Computed properties of Sr4Al6O13 (I-43m)

Sr4Al6O13 was derived from Ca4Al6O13 (I-43m) by replacing Ca by Sr.

PBEsol: plane-wave DFT (Quantum ESPRESSO), gave the structure
PBE0@PBE: hybrid DFT (GPAW), at the PBEsol geometry
SevenNet-l3i5: machine-learned potential, relaxed for itself

Computing times, on virtual CPUs of a shared server
Method | k-points | One run
PBEsol (Quantum ESPRESSO) | 3×3×3 | 3.6 min on 2 CPUs
PBE0@PBE (GPAW) | 2×2×2 | not given
SevenNet-l3i5 | n/a | 1 s on 1 CPU
One run is the wall time to compute the 23-atom cell from scratch, at fixed geometry with those k-points, plus any analysis of its bands, orbitals and charges, which differs between methods.

Property | Method and value
Band gap (eV) | PBEsol gives 3.39, PBE0@PBE gives 5.73
Formation energy (eV/atom) | PBEsol gives −3.052, SevenNet-l3i5 gives −3.029
Volume per atom (Å³) | PBEsol gives 16.15, SevenNet-l3i5 gives 16.67
Bulk modulus (GPa) | SevenNet-l3i5 gives 85
Harmonic-mean electron mass (m_e) | PBEsol gives 0.447

In PBEsol the gap is nearly direct; the valence edge is mainly O p; the conduction edge is mainly Sr s and O s.

At 0 K, SevenNet-l3i5 finds no imaginary vibration at the zone centre.

The crystal is cubic, I-43m (No. 217), with a = 9.057 Å. Its sites are O 2a (0, 0, 0), 24g (0.145, 0.145, 0.424); Al 12d (0, 1/4, 1/2); Sr 8c (0.158, 0.158, 0.158). Sr has 4 O at 2.42 to 2.48 Å; Al has 4 O at 1.76 Å.